Tetragonal HfTa2C3 from first principles

The starting structure is that of TaC (Fm-3m), with 1/3 of the Ta replaced by Hf in one ordered arrangement.

Method
The geometry is from PBEsol (VASP, 520 eV cutoff) under symmetry constraints. Values from the machine-learned potential MACE-MPA-0 and PBE (our DFT code) follow a separate relaxation.

Computing times, on virtual CPUs of a shared Intel Xeon (Granite Rapids) server
Method | k-points | One run
PBEsol (VASP) | 11×11×11 | not given
PBE (our DFT code) | 11×11×11 | 15 s on 1 CPU
r2SCAN (our DFT code) | 11×11×11 | 1.9 min on 1 CPU
MACE-MPA-0 | n/a | under 1 s on 1 CPU
One run is the wall time to compute the 6-atom cell from scratch, at fixed geometry with those k-points, plus any analysis of its bands, orbitals and charges, which differs between methods.

The density of states is a broadened average over interpolated bands, and can be 20% or more from the value at the Fermi level itself. The formation energy's elemental references include diamond-cubic C. The k-mesh alone can make changes of about 3% in the density of states, so its trend here is hardly resolved.

Properties
Property | PBEsol | MACE-MPA-0 | PBE
Formation energy (eV/atom) | −0.804 | −0.805 | −0.777
Volume per atom (Å³) | 11.32 | 11.57 | 11.60
Bulk modulus (GPa) | n/a | 343 | n/a
Density of states at E_F (states/eV per atom) | 0.29 | n/a | 0.29
Shear modulus (GPa) | n/a | 231 | n/a
Highest phonon at Γ (cm⁻¹) | n/a | 640 | n/a

It has no band gap in PBEsol, and the states at the Fermi level are mainly Ta d and C p.

Stability
At 0 K, PBEsol in our DFT code finds no imaginary vibration at the zone centre.

Structure
The crystal is tetragonal, I4/mmm (No. 139), with a = 3.177 Å, c = 13.461 Å. Its sites are C 4e (0, 0, 0.3313), 2a (0, 0, 0); Hf 2b (0, 0, 1/2); Ta 4e (0, 0, 0.1663).